Magnetic moments of Dy2Co12P7 (P-6)

The starting structure is Materials Project mp-1191588.

VASP relaxed the atoms and the lattice in PBE, with PBE PAW potentials (P, Co, Dy_3), a 520 eV cutoff, Gaussian smearing of 0.1 eV and 4×4×8 k-points along the computed cell's own vectors. The spins are collinear and spin–orbit coupling is left out, so no moment has an orbital part. An atom's moment is the part within a sphere round it, so the atoms' moments needn't add up to the cell's. In a test, such moments on V to Ni lay typically 0.2 to 0.4 μB from measured ordered moments.

Computing times, on virtual CPUs of a shared server
Method | k-points | Work | Runs | Total CPU time
PBE (VASP) | 4×4×8 | 1 cell of 21 atoms, relaxed | 4 | 16 h
A total includes any relaxation, mostly from another method's geometry, and further runs for band edges, spin states, other properties or references, whose cells and meshes can differ.

The 4f electrons of Dy are frozen in the core, as in Dy³⁺, so no computed moment includes theirs. By Hund's rules the free ion has 10 μB, from spin and orbit together, and a crystal's field can lower that. The PBE formation energy is against the pure elements, each relaxed by the same method, and has no fitted corrections. In a test on known compounds, such values lay typically 0.05 eV per atom from measured enthalpies, and over 0.18 in one case of ten. It doesn't show whether the crystal is stable against other compounds.

The crystal is hexagonal (P-6). Its 21-atom cell in fractional coordinates:
a, b, c = 9.002, 9.002, 3.582 Å; α, β, γ = 90°, 90°, 120°
P 0.0729 0.4458 0
P 0.5542 0.627 0
P 0.373 0.9271 0
P 0.7777 0.0419 0.5
P 0.9581 0.7357 0.5
P 0.2643 0.2223 0.5
P 0.6667 0.3333 0
Co 0.1007 0.7077 0
Co 0.2923 0.3929 0
Co 0.6071 0.8993 0
Co 0.8201 0.2143 0
Co 0.7857 0.6058 0
Co 0.3942 0.1799 0
Co 0.0491 0.281 0.5
Co 0.719 0.7681 0.5
Co 0.2319 0.9509 0.5
Co 0.9011 0.4651 0.5
Co 0.5349 0.4361 0.5
Co 0.5639 0.0989 0.5
Dy 0 0 0
Dy 0.3333 0.6667 0.5

Spin moments in μB, without the 4f electrons of Dy, in the same order of atoms:
PBE: 0.00 0.00 0.00 0.00 0.00 0.00 −0.02 0.38 0.38 0.38 0.33 0.33 0.33 0.25 0.25 0.25 0.78 0.78 0.78 −0.01 0.00

Property | Method and value
Net spin moment of the 21-atom cell, without the 4f electrons of Dy | PBE gives 5.01 μB
Formation energy | PBE gives −0.815 eV/atom
Volume | PBE gives 11.97 Å³ per atom

In PBE the state given has parallel spins, and no gap or one of under 0.1 eV. Its spins started with sizes of 2.5 μB on Co. The crystal was first relaxed from a start with parallel spins, and two other patterns of signs were then tried at that geometry. Both ended with much the same moments as the first. An order that wasn't tried may lie lower. The relaxation kept the symmetry of the atoms and their starting spins. Any distortions of under 0.02 Å were then averaged out.